Relaxed structures: MoSSe

Sheets with different numbers of (0001) layers were taken from layered MoSSe, stacked as in the bulk. Indices refer to the conventional cell of the ordered crystal (P-3m1). Each sheet stands free in vacuum, and its atoms and in-plane lattice relaxed.

MoSSe (P-3m1), relaxed in r2SCAN+D3(BJ) (VASP):
{"group": "P-3m1", "cell": {"a": 3.234, "c": 25.336}, "sites": [["Mo", "2d", "1/3", "2/3", 0.38], ["Mo", "2d", "1/3", "2/3", 0.8699], ["S", "2d", "1/3", "2/3", 0.1901], ["S", "2d", "1/3", "2/3", 0.56], ["Se", "2d", "1/3", "2/3", 0.0634], ["Se", "2d", "1/3", "2/3", 0.6867]]}

A sheet of MoSSe (P-3m1), 1 layer, relaxed in r2SCAN+D3(BJ) (VASP):
3
Lattice="3.2368 0 0 -1.6184 2.8031 0 0 0 16.2426" pbc="T T F"
Se 0 1.869 6.515
Mo 1.618 0.934 8.208
S 0 1.869 9.73

A sheet of MoSSe (P-3m1), 2 layers, relaxed in r2SCAN+D3(BJ) (VASP):
6
Lattice="3.2352 0 0 -1.6176 2.8018 0 0 0 22.4394" pbc="T T F"
Se 0 1.868 6.432
Mo 1.618 0.934 8.124
S 0 1.868 9.646
Se 1.618 0.934 12.796
Mo 0 1.868 14.489
S 1.618 0.934 16.011

A sheet of MoSSe (P-3m1), 2 layers, relaxed in PBE+D3(BJ) (VASP):
6
Lattice="3.2138 0 0 -1.6069 2.7832 0 0 0 22.4394" pbc="T T F"
Se 0 1.855 6.487
Mo 1.607 0.928 8.199
S 0 1.855 9.732
Se 1.607 0.928 12.708
Mo 0 1.855 14.42
S 1.607 0.928 15.953

A sheet of MoSSe (P-3m1), 3 layers, relaxed in r2SCAN+D3(BJ) (VASP):
9
Lattice="3.2348 0 0 -1.6174 2.8015 0 0 0 28.5785" pbc="T T F"
Se 0 1.868 6.365
Mo 1.617 0.934 8.057
S 0 1.868 9.579
Se 1.617 0.934 12.721
Mo 0 1.868 14.413
S 1.617 0.934 15.934
S 0 1.868 18.993
Mo 1.617 0.934 20.514
Se 0 1.868 22.207

A sheet of MoSSe (P-3m1), 3 layers, relaxed in PBE+D3(BJ) (VASP):
9
Lattice="3.2131 0 0 -1.6066 2.7827 0 0 0 28.5785" pbc="T T F"
Se 0 1.855 6.473
Mo 1.607 0.928 8.186
S 0 1.855 9.718
Se 1.607 0.928 12.697
Mo 0 1.855 14.408
S 1.607 0.928 15.939
S 0 1.855 18.861
Mo 1.607 0.928 20.393
Se 0 1.855 22.106

A sheet of MoSSe (P-3m1), 5 layers, relaxed in r2SCAN+D3(BJ) (VASP):
15
Lattice="3.2346 0 0 -1.6173 2.8013 0 0 0 41.0482" pbc="T T F"
Se 0 1.868 6.225
Mo 1.617 0.934 7.918
S 0 1.868 9.439
Se 1.617 0.934 12.576
Mo 0 1.868 14.268
S 1.617 0.934 15.789
S 0 1.868 18.839
Mo 1.617 0.934 20.36
Se 0 1.868 22.051
S 1.617 0.934 25.182
Mo 0 1.868 26.703
Se 1.617 0.934 28.395
Se 0 1.868 31.624
Mo 1.617 0.934 33.317
S 0 1.868 34.839

A sheet of MoSSe (P-3m1), 5 layers, relaxed in PBE+D3(BJ) (VASP):
15
Lattice="3.2121 0 0 -1.6061 2.7818 0 0 0 41.0482" pbc="T T F"
Se 0 1.855 6.439
Mo 1.606 0.927 8.151
S 0 1.855 9.684
Se 1.606 0.927 12.667
Mo 0 1.855 14.378
S 1.606 0.927 15.91
S 0 1.855 18.836
Mo 1.606 0.927 20.368
Se 0 1.855 22.079
S 1.606 0.927 25.063
Mo 0 1.855 26.595
Se 1.606 0.927 28.307
Se 0 1.855 31.363
Mo 1.606 0.927 33.076
S 0 1.855 34.61
